Relaxed structures: K3Bi

In K3Bi, every K atom was replaced by Li, Na or Cs. Each began in the structure of K3Bi, and the atoms and the lattice relaxed within its symmetry.

K3Bi (Fm-3m), relaxed in PBE (Quantum ESPRESSO):
{"group": "Fm-3m", "cell": {"a": 8.727}, "sites": [["Bi", "4a", 0, 0, 0], ["K", "4b", 0, 0, 0.5], ["K", "8c", 0.25, 0.25, 0.25]]}

K3Bi (Fm-3m), relaxed in r2SCAN (GPAW):
{"group": "Fm-3m", "cell": {"a": 8.565}, "sites": [["Bi", "4a", 0, 0, 0], ["K", "4b", 0, 0, 0.5], ["K", "8c", 0.25, 0.25, 0.25]]}

K3Bi (Fm-3m), relaxed in LDA (SIESTA):
{"group": "Fm-3m", "cell": {"a": 8.344}, "sites": [["Bi", "4a", 0, 0, 0], ["K", "4b", 0, 0, 0.5], ["K", "8c", 0.25, 0.25, 0.25]]}

Na3Bi (Fm-3m), relaxed in LDA (SIESTA):
{"group": "Fm-3m", "cell": {"a": 7.456}, "sites": [["Bi", "4a", 0, 0, 0], ["Na", "4b", 0, 0, 0.5], ["Na", "8c", 0.25, 0.25, 0.25]]}
